Relaxed structures from a DFT study of ZnO (P63mc) with Ga on 1.39% of the Zn sites (5.9×10²⁰ cm⁻³); periodic array of neutral dopants, at the undoped r2SCAN lattice

They can include metastable forms, forms that only their symmetry keeps from distorting, and reference structures, such as a clean host or a free molecule. Many lattices were held, and may come from another functional.

A doped cell (1 Ga, 72 O and 71 Zn atoms), relaxed in r2SCAN on the undoped crystal's lattice:
144
Lattice="-9.7064 -5.604 0 -9.7064 5.604 0 0 0 -15.6349" pbc="T T T"
Zn -9.686 -3.724 -15.632
Zn -17.774 -0.922 -15.632
Zn -4.874 -0.922 -15.632
Zn -12.942 1.844 -15.632
Zn -9.706 1.844 -15.632
Zn -3.256 1.88 -15.632
O -1.618 -0.934 -13.763
O -9.709 -3.744 -13.666
O -6.469 -3.735 -13.664
O -14.56 -0.934 -13.672
O -11.324 -0.936 -13.664
O -8.089 -0.934 -13.672
O -4.845 -0.932 -13.666
O -12.936 1.874 -13.666
O -9.712 1.874 -13.666
O -6.473 1.869 -13.664
O -3.233 1.86 -13.666
O -8.097 4.672 -13.666
Zn -8.082 -4.666 -13.022
Zn -11.324 -4.649 -13.017
Zn -16.175 -1.867 -13.029
Zn -12.944 -1.867 -13.029
Zn -9.704 -1.867 -13.029
Zn -6.473 -1.867 -13.029
Zn -3.254 -1.878 -13.017
Zn -14.56 0.931 -13.029
Zn -11.324 0.927 -13.022
Zn -8.089 0.931 -13.029
Zn -4.86 0.938 -13.022
Zn -9.688 3.726 -13.017
O -8.09 -4.671 -11.052
O -12.941 -1.872 -11.057
O -9.707 -1.872 -11.057
O -6.467 -1.866 -11.057
O -3.224 -1.862 -11.062
O -14.556 0.936 -11.057
O -11.324 0.935 -11.052
O -8.092 0.936 -11.057
O -4.852 0.933 -11.052
O -1.618 0.921 -11.062
O -9.717 3.742 -11.062
O -6.475 3.738 -11.057
Zn -9.707 -3.737 -10.418
Zn -6.47 -3.735 -10.422
Zn -14.56 -0.934 -10.425
Zn -11.324 -0.936 -10.422
Zn -8.089 -0.934 -10.425
Zn -4.852 -0.933 -10.418
Zn -1.618 -0.934 -10.393
Zn -12.941 1.869 -10.418
Zn -9.708 1.869 -10.418
Zn -6.472 1.869 -10.422
Zn -3.235 1.867 -10.418
Zn -8.09 4.671 -10.418
O -9.71 -3.739 -8.443
O -6.472 -3.737 -8.445
O -14.56 -0.934 -8.448
O -11.324 -0.932 -8.445
O -8.089 -0.934 -8.448
O -4.849 -0.936 -8.443
O -1.618 -0.934 -8.426
O -12.941 1.872 -8.443
O -9.707 1.872 -8.443
O -6.469 1.867 -8.445
O -3.232 1.865 -8.443
O -8.093 4.668 -8.443
Zn -11.324 -4.667 -7.802
Zn -8.09 -4.671 -7.816
Zn -12.942 -1.868 -7.821
Zn -9.706 -1.868 -7.821
Zn -6.471 -1.868 -7.821
Zn -3.238 -1.869 -7.802
Zn -14.559 0.934 -7.821
Zn -11.324 0.935 -7.816
Zn -8.089 0.934 -7.821
Zn -4.852 0.933 -7.816
Zn -9.704 3.735 -7.802
Zn -6.471 3.736 -7.821
O -8.09 -4.671 -5.834
O -12.943 -1.87 -5.839
O -9.706 -1.87 -5.839
O -6.469 -1.866 -5.839
O -3.236 -1.868 -5.821
O -14.557 0.935 -5.839
O -11.324 0.936 -5.834
O -8.091 0.935 -5.839
O -4.852 0.933 -5.834
O -1.618 0.934 -5.821
O -9.706 3.736 -5.821
O -6.473 3.738 -5.839
Zn -9.703 -3.733 -5.211
Zn -6.469 -3.735 -5.223
Zn -17.791 -0.933 -5.211
Zn -14.56 -0.934 -5.222
Zn -11.324 -0.936 -5.223
Zn -8.089 -0.934 -5.222
Zn -4.857 -0.933 -5.211
Zn -1.618 -0.934 -5.209
Zn -12.943 1.864 -5.211
Zn -9.706 1.864 -5.211
Zn -6.473 1.869 -5.223
Zn -3.239 1.871 -5.211
O -12.939 -3.737 -3.22
O -9.71 -3.737 -3.22
O -6.472 -3.736 -3.24
O -14.56 -0.934 -3.237
O -11.324 -0.933 -3.24
O -8.089 -0.934 -3.237
O -4.851 -0.936 -3.22
O -1.618 -0.934 -3.212
O -12.943 1.871 -3.22
O -9.705 1.871 -3.22
O -6.47 1.868 -3.24
O -8.091 4.668 -3.22
Zn -11.324 -4.663 -2.636
Zn -8.083 -4.667 -2.617
Zn -12.941 -1.86 -2.619
Zn -9.707 -1.86 -2.619
Zn -6.477 -1.872 -2.619
Zn -3.242 -1.872 -2.636
Zn -14.567 0.931 -2.619
Zn -11.324 0.928 -2.617
Zn -8.082 0.931 -2.619
Zn -4.859 0.937 -2.617
Zn -9.7 3.732 -2.636
Zn -6.465 3.732 -2.619
O -8.093 -4.673 -0.634
O -12.935 -1.878 -0.635
O -9.713 -1.878 -0.635
O -6.459 -1.869 -0.635
O -3.155 -1.821 -0.598
O -1.618 0.841 -0.598
O -14.555 0.944 -0.635
O -11.324 0.94 -0.634
O -8.094 0.944 -0.635
O -4.848 0.931 -0.634
O -6.482 3.735 -0.635
O -9.787 3.783 -0.598
Zn -6.473 -3.737 -0.001
Zn -14.56 -0.934 -0.012
Zn -11.324 -0.932 -0.001
Zn -8.089 -0.934 -0.012
Ga -1.618 -0.934 -0.004
Zn -6.469 1.867 -0.001
